Orthorhombic NiSiP2 from first principles

This crystal was modelled from NiSiP2 (P-4m2) by rearranging the Si and Ni atoms into a pattern of space group C2.

We optimised the atoms and lattice with plane-wave r2SCAN in VASP, keeping the symmetry. For comparison we relaxed it with the machine-learned potential PET-OMat-S.

Computing times, on virtual CPUs of a shared Intel Xeon server
Method | k-points | One run
r2SCAN (VASP) | 6×6×6 | not given
r2SCAN (GPAW) | 6×6×6 | 15 min on 8 CPUs
PET-OMat-S | n/a | under 1 s on 1 CPU
PBEsol+DMFT (w2dynamics) | 6×6×6 | not given
One run is the wall time to compute the 16-atom cell from scratch, at fixed geometry with those k-points, plus any analysis of its bands, orbitals and charges, which differs between methods. DMFT's k-points and times are for primitive cells, which can have fewer atoms, and one run covers its bands and all the iterations of its loop.

The properties listed below are for a state with no moment on Ni. The formation energy's elemental references include orthorhombic P. The density of states is a broadened average over interpolated bands, and can be 20% or more from the value at the Fermi level itself.

Property | r2SCAN | PET-OMat-S
Formation energy (eV/atom) | −0.281 | −0.251
Volume per atom (Å³) | 16.74 | 17.09
Bulk modulus (GPa) | n/a | 105
Density of states within 0.4 eV of E_F (states/eV per atom) | 0.46 | n/a

It has no band gap in r2SCAN, and the states at the Fermi level are mainly Ni d and P p. Dynamical mean-field theory (PBEsol+DMFT in w2dynamics; U = 8.5 eV and J = 0.93 eV on Ni d; a static U of 2 eV on P p) describes the paramagnet at 600 K. Such results depend on U and J, and some true Mott insulators stay metals. The paramagnet is a Fermi liquid. It has a mass enhancement of 1.2 and no large unscreened d moment.

At 0 K, PET-OMat-S finds no imaginary vibration at the zone centre. In r2SCAN another ordering, of space group P-4m2, lies 39 meV/atom lower.

The crystal is orthorhombic (Ima2). Its primitive cell in POSCAR format:
NiSiP2
1.0
-0.1218 -7.1969 -0.0725
7.1969 0.1218 0.0725
-3.6009 -3.6009 5.1024
Si Ni P
4 4 8
Direct
0.9944 0.9944 0.5
0.9926 0.5114 0.5094
0.5114 0.9926 0.4906
0.9944 0.9944 0
0.5017 0.5017 0.5
0.9854 0.5031 0.0088
0.5031 0.9854 0.9912
0.5017 0.5017 0
0.1379 0.1274 0.2448
0.1335 0.6201 0.233
0.6201 0.1335 0.2465
0.6267 0.6161 0.2447
0.6201 0.1335 0.767
0.6161 0.6267 0.7553
0.1274 0.1379 0.7552
0.1335 0.6201 0.7535